MgCuVO4 (Cmcm)

The starting structure is Materials Project mp-1103557.

VASP relaxed the atoms and the lattice in PBE+U, with PBE PAW potentials (O, Mg, V_pv, Cu), a 520 eV cutoff, Gaussian smearing of 0.05 eV, U = 3.25 eV on V d and 5×5×4 k-points along the computed cell's own vectors. r2SCAN was run once at that geometry, with no U, from the same starting spins. The spins are collinear and spin–orbit coupling is left out, so no moment has an orbital part. An atom's moment is the part within a sphere round it, so the atoms' moments needn't add up to the cell's.

Computing times, on virtual CPUs of a shared Intel Xeon server
Method | k-points | Work | Runs | Total CPU time
PBE+U (VASP) | 5×5×4 | 1 cell of 14 atoms, relaxed | 6 | 2.7 h
r2SCAN (VASP) | 5×5×4 | 1 cell of 14 atoms, fixed geometry | 1 | 24 min
A total includes any relaxation, mostly from another method's geometry, and further runs for band edges, spin states, other properties or references, whose cells and meshes can differ.

The PBE+U formation energy is against the pure elements, each relaxed by the same method but with no U on V. It includes the fitted corrections of Wang et al. (2021) that the Materials Project uses: −0.687 eV for each O and −1.700 eV for each V. In a test on known compounds, such values lay typically 0.05 eV per atom from measured enthalpies, and over 0.18 in one case of ten. It doesn't show whether the crystal is stable against other compounds.

The crystal is orthorhombic, Cmcm (No. 63), with a = 5.795 Å, b = 8.768 Å, c = 6.304 Å. These and the sites are of the conventional cell, and the computed one has 14 atoms.

Element | Site | Position | Spin moment in PBE+U (μB) | Spin moment in r2SCAN (μB)
O | 8g | 0.2467, 0.0229, 1/4 | 0.00 | 0.00
O | 8f | 0, 0.2400, 0.5281 | 0.00 | 0.00
Mg | 4a | 0, 0, 0 | 0.00 | 0.00
V | 4c | 0, 0.6436, 1/4 | 0.00 | 0.00
Cu | 4c | 0, 0.3392, 1/4 | 0.00 | 0.00

Net spin moment of the 14-atom cell: PBE+U gives 0.00 μB, r2SCAN gives 0.00 μB
Formation energy: PBE+U gives −2.224 eV/atom
Volume: PBE+U gives 11.44 Å³ per atom

In PBE+U the state given has no atom with a moment of 0.1 μB or more, and a gap at the computed k-points. Its spins started with sizes of 3 μB on V and 1 μB on Cu. The crystal was first relaxed from a start with parallel spins, and two other patterns of signs were then tried at that geometry. Both ended with much the same moments as the first. An order that wasn't tried may lie lower. The relaxation kept the symmetry of the atoms and their starting spins. Any distortions of under 0.02 Å were then averaged out.

The measured lattice constant a is 5.6932 Å (Mater. Chem. Phys. 178, 128, 2016), while PBE+U gives 5.795 Å. The measured lattice constant c is 6.2789 Å (Mater. Chem. Phys. 178, 128, 2016), while PBE+U gives 6.304 Å. The measured lattice constant b is 8.7055 Å (Mater. Chem. Phys. 178, 128, 2016), while PBE+U gives 8.768 Å.